Tetragonal Hf2MoSb from first principles

This crystal was built from Hf2NbSb (P4/mmm) by replacing Nb by Mo.

Method
Our DFT code relaxed the cell in r2SCAN, with our DFT code's soft PAW datasets, plane waves to 500 eV, Gaussian smearing of 0.1 eV. A copy was also relaxed with PBEsol (our DFT code).

Computing times, on virtual CPUs of a shared AMD EPYC server
Method | k-points | One run
r2SCAN (our DFT code) | 10×10×6 | 37 s on 1 CPU
PBEsol (our DFT code) | 10×10×6 | 21 s on 1 CPU
MS1 (VASP) | 10×10×6 | not given
TPSS (VASP) | 10×10×6 | not given
HSE12s (our DFT code) | 8×8×5 | 34 s on 4 CPUs
HSE06 (our DFT code) | 8×8×5 | 27 s on 4 CPUs
PBEsol+DMFT (w2dynamics) | 14×14×8 | not given
One run is the wall time to compute the 4-atom cell from scratch, at fixed geometry with those k-points, plus any analysis of its bands, orbitals and charges, which differs between methods. DMFT's k-points and times are for primitive cells, which can have fewer atoms, and one run covers its bands and all the iterations of its loop.

The plasma energy is the unscreened one, from the bands' slopes on the Fermi surface, which was sampled on a fine grid of its own, and not on the k-mesh. It is not the plasmon's energy, which is shifted by transitions between bands. Among metals that have been measured, Drude fits to optical data mostly come within 10% of such values for simple and noble metals. They are up to about 40% lower for transition metals and their compounds, and lower still for strongly correlated ones. The mean over directions is a root mean square. Spin-orbit coupling can matter with Hf: in tests on metals with 5d elements, it lowered the plasma energy by 5% typically and 17% at most. The resistivity is only the part that phonons cause in a perfect, ordered crystal, by the Boltzmann equation with harmonic phonons and no thermal expansion. In tests, half of 74 compounds measured 1.1 to 2 times r2SCAN's value, or 1.2 to 2.1 times PBEsol's, in part from their defects. A quarter measured more, carbides often several times as much, and a few about a third less than was computed. Spin-orbit coupling is left out, and can matter with Hf: in tests with Ta, W, Re, Ir and Pt, leaving it out put the resistivity 4 to 36% low. The mean over directions is the inverse of the mean conductivity, and is near a polycrystal's value.

Structure
data_Hf2MoSb
_symmetry_space_group_name_H-M 'P4/mmm'
_symmetry_Int_Tables_number 123
_cell_length_a 3.596
_cell_length_b 3.596
_cell_length_c 6.128
_cell_angle_alpha 90
_cell_angle_beta 90
_cell_angle_gamma 90
loop_
_atom_site_label
_atom_site_fract_x
_atom_site_fract_y
_atom_site_fract_z
Mo1 0.5 0.5 0
Sb1 0.5 0.5 0.5
Hf1 0 0 0.2397

Stability
At 0 K, r2SCAN finds no imaginary vibration in a supercell of 128 atoms.

Properties
Property | Method and value
Formation energy (eV/atom) | r2SCAN gives −0.336, PBEsol gives −0.318
Volume per atom (Å³) | r2SCAN gives 19.81, PBEsol gives 19.31
Resistivity from phonons at 300 K (mean over directions), in μΩ cm | r2SCAN gives 31.4, PBEsol gives 29.6
Drude plasma energy (mean over directions), in eV | r2SCAN gives 4.59, PBEsol gives 4.70

It has no band gap in r2SCAN, and the states at the Fermi level are mainly Hf d and Mo d. It has none in HSE12s or HSE06 either. Dynamical mean-field theory (PBEsol+DMFT in w2dynamics; U = 3.2 eV and J = 0.53 eV on Mo d; a static U of 2 eV on Sb p) describes the paramagnet at 600 K. Such results depend on U and J, and some true Mott insulators stay metals. The paramagnet is a Fermi liquid. It has a mass enhancement of 1.0 and no large unscreened d moment.